Relaxed structures: MoWS4

The amount of Sc in strained MoWS4 was varied, by putting it in place of one Mo atom in cells of 54 and 24 atoms. In each cell the atoms and the lattice normal to the strained plane relaxed.

MoWS4 (P-6m2), under -0.5% of biaxial strain in the (0001) plane, relaxed in PBE+D3(BJ):
{"group": "P-6m2", "cell": {"a": 3.136, "c": 12.136}, "sites": [["Mo", "1d", "1/3", "2/3", 0.5], ["S", "2g", 0, 0, 0.3706], ["S", "2h", "1/3", "2/3", 0.1303], ["W", "1a", 0, 0, 0]]}

Sc substituting for Mo in MoWS4 (P-6m2), under -0.5% of biaxial strain in the (0001) plane, 11.1% Sc, relaxed in PBE+D3(BJ):
{"group": "P-6m2", "cell": {"a": 9.408, "c": 12.039}, "sites": [["Mo", "1d", "1/3", "2/3", 0.5], ["Mo", "1f", "2/3", "1/3", 0.5], ["Mo", "6m", 0.3382, 0.0024, 0.5], ["S", "2g", 0, 0, 0.1313], ["S", "2h", "1/3", "2/3", 0.1312], ["S", "2i", "2/3", "1/3", 0.1311], ["S", "6n", 0.2216, 0.4433, 0.3705], ["S", "6n", 0.2336, 0.1168, 0.3687], ["S", "6n", 0.5562, 0.1124, 0.3691], ["S", "12o", 0.3333, 0.0001, 0.1312], ["Sc", "1b", 0, 0, 0.5], ["W", "3j", 0.2222, 0.4444, 0], ["W", "3j", 0.2222, 0.1111, 0], ["W", "3j", 0.5555, 0.111, 0]]}

Sc substituting for Mo in MoWS4 (P-6m2), under -0.5% of biaxial strain in the (0001) plane, 25% Sc, relaxed in PBE+D3(BJ):
{"group": "P-6m2", "cell": {"a": 6.272, "c": 12.057}, "sites": [["Mo", "3k", 0.503, 0.006, 0.5], ["S", "2g", 0, 0, 0.131], ["S", "2h", "1/3", "2/3", 0.3725], ["S", "6n", 0.3413, 0.1706, 0.3664], ["S", "6n", 0.5001, 0.0002, 0.1311], ["Sc", "1b", 0, 0, 0.5], ["W", "1c", "1/3", "2/3", 0], ["W", "3j", 0.3333, 0.1667, 0]]}
